Relaxed structures: NbFeSb

One point defect at a time was put into NbFeSb: Fe vacancy; Nb-on-Sb antisite; Cu interstitial. The perfect cell has 24 atoms. Its lattice was held, and the atoms relaxed.

A neutral Fe vacancy in NbFeSb (F-43m), 24-atom cell, spin-polarized, relaxed in PBEsol (Quantum ESPRESSO):
{"group": "F-43m", "cell": {"a": 11.772}, "sites": [["Fe", "4c", 0.25, 0.25, 0.25], ["Fe", "24f", 0, 0, 0.2506], ["Nb", "16e", 0.1254, 0.1254, 0.1254], ["Nb", "16e", 0.1296, 0.1296, 0.6296], ["Sb", "16e", 0.1239, 0.1239, 0.3761], ["Sb", "16e", 0.1253, 0.1253, 0.8747]]}

A neutral Nb-on-Sb antisite in NbFeSb (F-43m), 24-atom cell, relaxed in PBEsol (Quantum ESPRESSO):
{"group": "F-43m", "cell": {"a": 11.772}, "sites": [["Fe", "16e", 0.1245, 0.1245, 0.1245], ["Fe", "16e", 0.1297, 0.1297, 0.6297], ["Nb", "4a", 0, 0, 0], ["Nb", "4b", 0, 0, 0.5], ["Nb", "4d", 0.25, 0.25, 0.75], ["Nb", "24g", 0.0021, 0.25, 0.25], ["Sb", "4c", 0.25, 0.25, 0.25], ["Sb", "24f", 0, 0, 0.2497]]}

A neutral Cu interstitial in NbFeSb (F-43m), 24-atom cell, spin-polarized, relaxed in PBEsol (Quantum ESPRESSO):
{"group": "F-43m", "cell": {"a": 11.772}, "sites": [["Cu", "4a", 0, 0, 0], ["Fe", "4c", 0.25, 0.25, 0.25], ["Fe", "4d", 0.25, 0.25, 0.75], ["Fe", "24f", 0, 0, 0.2497], ["Nb", "16e", 0.1246, 0.1246, 0.6246], ["Nb", "16e", 0.1283, 0.1283, 0.1283], ["Sb", "16e", 0.1239, 0.1239, 0.3761], ["Sb", "16e", 0.1277, 0.1277, 0.8723]]}
